Crystal record: IrCo12Ga3 (P4/mmm)

This crystal was derived from RuNi12Ga3 (P4/mmm) by replacing Ru by Ir, then replacing Ni by Co.

How was it computed?
The geometry is from PBEsol (GPAW, 650 eV cutoff) under symmetry constraints. Single-point runs followed with r2SCAN (VASP). Values from the machine-learned potential SevenNet-0 follow a separate relaxation.

Computing times, on virtual CPUs of a shared Intel Xeon server
Method | k-points | One run
PBEsol (GPAW) | 9×9×2 | 14 min on 8 CPUs
r2SCAN (VASP) | 9×9×2 | not given
SevenNet-0 | n/a | under 1 s on 1 CPU
PBEsol+DMFT (w2dynamics) | 10×10×2 | not given
One run is the wall time to compute the 16-atom cell from scratch, at fixed geometry with those k-points, plus any analysis of its bands, orbitals and charges, which differs between methods. DMFT's k-points and times are for primitive cells, which can have fewer atoms, and one run covers its bands and all the iterations of its loop.

The density of states is a broadened average over interpolated bands, and can be 20% or more from the value at the Fermi level itself. The spins were started parallel, and another order may lie lower.

What does the calculation predict?
Property | PBEsol | SevenNet-0 | r2SCAN
Formation energy (eV/atom) | −0.041 | −0.072 | n/a
Spin moment per atom (μB) | 0.79 | n/a | 1.27
Volume per atom (Å³) | 11.12 | 11.52 | n/a
Bulk modulus (GPa) | n/a | 186 | n/a
Density of states within 0.4 eV of E_F (states/eV per atom) | 1.55 | n/a | 0.70

It has no band gap in PBEsol, and the states at the Fermi level are mainly Co d. Dynamical mean-field theory (PBEsol+DMFT in w2dynamics; U = 7.3 eV and J = 0.88 eV on Co d) describes the paramagnet at 600 K. Such results depend on U and J. The paramagnet is a Fermi liquid. It has a mass enhancement of 2.1 and unscreened d moments of up to 0.7 μB.

What is known of its stability?
At 0 K, SevenNet-0 finds no imaginary vibration in a supercell of 64 atoms.

Where are the atoms?
data_IrCo12Ga3
_symmetry_space_group_name_H-M 'P4/mmm'
_symmetry_Int_Tables_number 123
_cell_length_a 3.542
_cell_length_b 3.542
_cell_length_c 14.185
_cell_angle_alpha 90
_cell_angle_beta 90
_cell_angle_gamma 90
loop_
_atom_site_label
_atom_site_fract_x
_atom_site_fract_y
_atom_site_fract_z
Co1 0 0 0
Co2 0 0 0.5
Co3 0 0 0.2502
Co4 0 0.5 0.1233
Co5 0 0.5 0.3748
Ga1 0.5 0.5 0.5
Ga2 0.5 0.5 0.2494
Ir1 0.5 0.5 0